Sr2UAg2S5 (C2/m)

This crystal was built from Sr2UCu2S5 (C2/m) by replacing Cu by Ag.

Structure relaxed by PBEsol in the program VASP. Also run on that structure: the hybrid HSE06 (VASP). Relaxed separately: the machine-learned potential MACE-MPA-0.

Computing times, on virtual CPUs of a shared Intel Xeon server
Method | k-points | One run
PBEsol (VASP) | 6×6×6 | 3.3 min on 16 CPUs
r2SCAN (VASP) | 6×6×6 | 13 min on 16 CPUs
HSE06 (VASP) | 4×4×4 | 3.1 h on 16 CPUs
MACE-MPA-0 | n/a | under 1 s on 1 CPU
One run is the wall time to compute the 10-atom cell from scratch, at fixed geometry with those k-points, plus any analysis of its bands, orbitals and charges, which differs between methods.

The formation energy's elemental references include the S8 molecule. In compounds of U, Np and Pu the orbital moment opposes the spin and is usually the larger, so a spin moment doesn't compare with a measured moment. Spin-orbit coupling is left out of the properties listed below, though it is strong in a 5f shell. Spin-orbit coupling splits 5f bands by about 1 eV, so the gaps, masses and densities of states of a method without it are rough. PBEsol: Without a Hubbard U, the 5f levels lie too near the Fermi level, and PBEsol's volumes for magnetic 5f compounds are typically 4 to 5% below the measured ones. HSE06: A partly filled 5f shell can settle in one of several states, which need not be the lowest, nor the same in every cell. The spins were started parallel, and another order may lie lower.

Method | Band gap (eV) | Formation energy (eV/atom) | Spin moment per atom (μB) | Volume per atom (Å³)
PBEsol | 0.00 | −1.308 | 0.20 | 22.55
HSE06 | 1.72 | n/a | 0.20 | n/a
MACE-MPA-0 | n/a | −1.310 | n/a | 24.12

It has no band gap in PBEsol.

At 0 K, MACE-MPA-0 finds no imaginary vibration in a supercell of 80 atoms.

The crystal is monoclinic (C2/m). Its primitive cell in POSCAR format:
Sr2UAg2S5
1.0
0 -3.9942 0
3.2041 1.9971 5.8565
-6.5611 1.9971 5.6294
S Ag Sr U
5 2 2 1
Direct
0.5 0.5 0.5
0.8202 0.9295 0.711
0.1798 0.0705 0.289
0.6119 0.2848 0.939
0.3881 0.7152 0.061
0.5843 0.8446 0.324
0.4157 0.1554 0.676
0.8385 0.4056 0.2714
0.1615 0.5944 0.7286
0 0 0